Triclinic Mg2Sb2O7 from first principles

This crystal was built from Mg2V2O7 (P-1) by replacing V by Sb.

PBEsol: plane-wave DFT (VASP), gave the structure
HSE06: hybrid DFT (VASP), at the PBEsol geometry
M11-L: meta-GGA DFT (VASP), at the PBEsol geometry

Computing times, on virtual CPUs of a shared Intel Xeon server
Method | k-points | One run
PBEsol (VASP) | 5×4×2 | 4.6 min on 1 CPU
r2SCAN (VASP) | 5×4×2 | 4.7 min on 2 CPUs
M11-L (VASP) | 5×4×2 | 13 min on 6 CPUs
DSH (VASP) | 3×3×1 | 9.4 min on 4 CPUs
HSE06 (VASP) | 3×3×1 | 8.7 min on 4 CPUs
HSE06+BSE (VASP) | 5×4×2 | 21 min on 16 CPUs
One run is the wall time to compute the 22-atom cell from scratch, at fixed geometry with those k-points, plus any analysis of its bands, orbitals and charges, which differs between methods. One run of DSH (VASP) leaves out the run for its permittivity. The time of a method with +BSE in its name includes its semilocal bands and screening, but not the run whose gap it borrows.

An atom moved by 1.1 Å as the cell relaxed, so its bonds may not be those that it was built with. The cell's proportions changed by 30% as it relaxed. Spin-orbit coupling is left out of the properties listed below, though the crystal holds Sb. M11-L is a meta-GGA of the Minnesota family, with one local exchange at short range and another at long range. M11-L typically makes a semiconductor's gap 0.6 eV too narrow.

data_Mg2Sb2O7
_symmetry_space_group_name_H-M 'P-1'
_symmetry_Int_Tables_number 2
_cell_length_a 5.219
_cell_length_b 5.406
_cell_length_c 10.188
_cell_angle_alpha 76.22
_cell_angle_beta 88.18
_cell_angle_gamma 76.66
loop_
_atom_site_label
_atom_site_fract_x
_atom_site_fract_y
_atom_site_fract_z
O1 0.2473 0.5252 0.7215
O2 0.8801 0.1146 0.0939
O3 0.0899 0.8521 0.4169
O4 0.3667 0.3404 0.477
O5 0.6672 0.6366 0.0107
O6 0.2614 0.5697 0.2123
O7 0.4394 0.0467 0.2678
Mg1 0.0442 0.2501 0.9149
Mg2 0.0742 0.2285 0.4003
Sb1 0.5702 0.3285 0.1475
Sb2 0.424 0.6847 0.3592

Property | Method and value
Band gap (eV) | PBEsol gives 1.89, HSE06 gives 3.57, M11-L gives 2.54
Formation energy (eV/atom) | PBEsol gives −1.980
Volume per atom (Å³) | PBEsol gives 12.34
Harmonic-mean electron mass (m_e) | PBEsol gives 0.332

In PBEsol the gap is indirect; the valence edge is mainly O p; the conduction edge is mainly Sb s, O p and O s. The hybrid DSH in the program VASP disagrees on the band gap, giving 5.07 eV. Excitons were added by the Bethe-Salpeter equation (HSE06+BSE, in VASP), on r2SCAN bands moved rigidly to the gap of HSE06. The equation's k-mesh and limited bands can put its refractive index 5% off, or 10% near the absorption edge. HSE06's gap is often 1 to 3 eV too narrow in a wide-gap crystal, and about 1 eV in a thin film, which puts the excitons too low by as much, and an index up to 15% too high. In HSE06+BSE, the mean refractive index at 589 nm is 1.96.

r2SCAN in the program VASP and the machine-learned potential SevenNet-0+D3(BJ) relax the crystal into a higher symmetry, or very nearly so.